Relaxed structures: NbWS2Se2

In NbWS2Se2, every Nb atom was replaced by Hf or Ta. Each began in the structure of NbWS2Se2, and the atoms and the lattice relaxed within its symmetry.

NbWS2Se2 (P3m1), relaxed in PBE+D3(BJ) (VASP):
{"group": "P3m1", "cell": {"a": 3.286, "c": 12.309}, "sites": [["Nb", "1a", 0, 0, 0.7433], ["S", "1a", 0, 0, 0.1235], ["S", "1c", "2/3", "1/3", 0.6176], ["Se", "1a", 0, 0, 0.384], ["Se", "1c", "2/3", "1/3", 0.8856], ["W", "1c", "2/3", "1/3", 0.246]]}

NbWS2Se2 (P3m1), relaxed in LDA (SIESTA):
{"group": "P3m1", "cell": {"a": 3.275, "c": 12.225}, "sites": [["Nb", "1a", 0, 0, 0.7434], ["S", "1a", 0, 0, 0.1226], ["S", "1c", "2/3", "1/3", 0.6178], ["Se", "1a", 0, 0, 0.3844], ["Se", "1c", "2/3", "1/3", 0.8869], ["W", "1c", "2/3", "1/3", 0.2448]]}

HfWS2Se2 (P3m1), relaxed in PBE+D3(BJ) (VASP):
{"group": "P3m1", "cell": {"a": 3.385, "c": 12.397}, "sites": [["Hf", "1a", 0, 0, 0.7437], ["S", "1a", 0, 0, 0.1266], ["S", "1c", "2/3", "1/3", 0.6173], ["Se", "1a", 0, 0, 0.3798], ["Se", "1c", "2/3", "1/3", 0.887], ["W", "1c", "2/3", "1/3", 0.2456]]}

TaWS2Se2 (P3m1), relaxed in PBE+D3(BJ) (VASP):
{"group": "P3m1", "cell": {"a": 3.29, "c": 12.353}, "sites": [["S", "1a", 0, 0, 0.1237], ["S", "1c", "2/3", "1/3", 0.6184], ["Se", "1a", 0, 0, 0.3831], ["Se", "1c", "2/3", "1/3", 0.8852], ["Ta", "1a", 0, 0, 0.7438], ["W", "1c", "2/3", "1/3", 0.2458]]}

TaWS2Se2 (P3m1), relaxed in LDA (SIESTA):
{"group": "P3m1", "cell": {"a": 3.271, "c": 12.215}, "sites": [["S", "1a", 0, 0, 0.1221], ["S", "1c", "2/3", "1/3", 0.6187], ["Se", "1a", 0, 0, 0.3844], ["Se", "1c", "2/3", "1/3", 0.8865], ["Ta", "1a", 0, 0, 0.7437], ["W", "1c", "2/3", "1/3", 0.2446]]}
